Relaxed structures: WRu2Al

Films of WRu2Al with (110) faces were cut to different thicknesses. Each has the bulk's composition, and bare surfaces. The in-plane lattice was held at the bulk's, and all atoms relaxed.

The (110) surface of WRu2Al (Fm-3m), 4.3 Å film, relaxed in r2SCAN (VASP):
8
Lattice="4.3098 0 0 0 6.095 0 0 0 15.1468" pbc="T T F"
Al 2.155 3.048 6.334
Ru 0 1.501 6.566
Ru 0 4.594 6.566
W 2.155 0 6.691
W 0 3.048 8.456
Ru 2.155 1.546 8.581
Ru 2.155 4.549 8.581
Al 0 0 8.813

The (110) surface of WRu2Al (Fm-3m), 6.4 Å film, relaxed in r2SCAN (VASP):
12
Lattice="4.3098 0 0 0 6.095 0 0 0 17.2936" pbc="T T F"
Al 2.155 3.048 6.279
W 2.155 0 6.585
Ru 0 1.518 6.602
Ru 0 4.577 6.602
Al 0 0 8.647
Ru 2.155 1.542 8.647
W 0 3.048 8.647
Ru 2.155 4.553 8.647
W 2.155 0 10.709
Ru 0 1.518 10.691
Ru 0 4.577 10.691
Al 2.155 3.048 11.015

The (110) surface of WRu2Al (Fm-3m), 8.6 Å film, relaxed in r2SCAN (VASP):
16
Lattice="4.3098 0 0 0 6.095 0 0 0 19.4405" pbc="T T F"
Al 2.155 3.048 6.286
W 2.155 0 6.585
Ru 0 1.508 6.586
Ru 0 4.587 6.586
W 0 3.048 8.548
Al 0 0 8.628
Ru 2.155 1.537 8.656
Ru 2.155 4.558 8.656
Ru 0 1.51 10.785
Al 2.155 3.048 10.812
Ru 0 4.585 10.785
W 2.155 0 10.893
Ru 2.155 1.54 12.854
W 0 3.048 12.855
Ru 2.155 4.555 12.854
Al 0 0 13.154

The (110) surface of WRu2Al (Fm-3m), 10.7 Å film, relaxed in r2SCAN (VASP):
20
Lattice="4.3098 0 0 0 6.095 0 0 0 21.5873" pbc="T T F"
Al 2.155 3.048 6.269
W 2.155 0 6.564
Ru 0 1.498 6.599
Ru 0 4.597 6.599
W 0 3.048 8.532
Al 0 0 8.652
Ru 2.155 1.536 8.659
Ru 2.155 4.559 8.659
W 2.155 0 10.794
Ru 0 1.521 10.794
Al 2.155 3.048 10.794
Ru 0 4.574 10.794
Al 0 0 12.935
Ru 2.155 1.536 12.928
Ru 2.155 4.559 12.928
W 0 3.048 13.055
W 2.155 0 15.024
Ru 0 1.498 14.988
Ru 0 4.597 14.988
Al 2.155 3.048 15.319
